Relaxed structures: Sc2In2AlN5

In Sc2In2AlN5, every In atom was replaced by Ga or Y. Each began in the structure of Sc2In2AlN5, and the atoms and the lattice relaxed within its symmetry.

Sc2Ga2AlN5 (R3m), relaxed in PBEsol (VASP):
{"group": "R3m", "cell": {"a": 3.045, "c": 37.052}, "sites": [["Al", "3a", 0, 0, 0.402], ["Ga", "3a", 0, 0, 0.1982], ["Ga", "3a", 0, 0, 0.7993], ["N", "3a", 0, 0, 0.0991], ["N", "3a", 0, 0, 0.3004], ["N", "3a", 0, 0, 0.4984], ["N", "3a", 0, 0, 0.7048], ["N", "3a", 0, 0, 0.8966], ["Sc", "3a", 0, 0, 0.0028], ["Sc", "3a", 0, 0, 0.5984]]}

Sc2Y2AlN5 (R3m), relaxed in PBEsol (VASP):
{"group": "R3m", "cell": {"a": 3.231, "c": 39.285}, "sites": [["Al", "3a", 0, 0, 0.6031], ["N", "3a", 0, 0, 0.0951], ["N", "3a", 0, 0, 0.2984], ["N", "3a", 0, 0, 0.502], ["N", "3a", 0, 0, 0.6966], ["N", "3a", 0, 0, 0.9085], ["Sc", "3a", 0, 0, 0.3956], ["Sc", "3a", 0, 0, 0.9971], ["Y", "3a", 0, 0, 0.2053], ["Y", "3a", 0, 0, 0.7983]]}

Sc2Ga2AlN5 (R3m), held on the lattice of Sc2In2AlN5, relaxed in PBEsol (VASP):
{"group": "R3m", "cell": {"a": 3.163, "c": 38.675}, "sites": [["Al", "3a", 0, 0, 0.4018], ["Ga", "3a", 0, 0, 0.1988], ["Ga", "3a", 0, 0, 0.7995], ["N", "3a", 0, 0, 0.0986], ["N", "3a", 0, 0, 0.3003], ["N", "3a", 0, 0, 0.4985], ["N", "3a", 0, 0, 0.704], ["N", "3a", 0, 0, 0.8971], ["Sc", "3a", 0, 0, 0.0027], ["Sc", "3a", 0, 0, 0.5989]]}
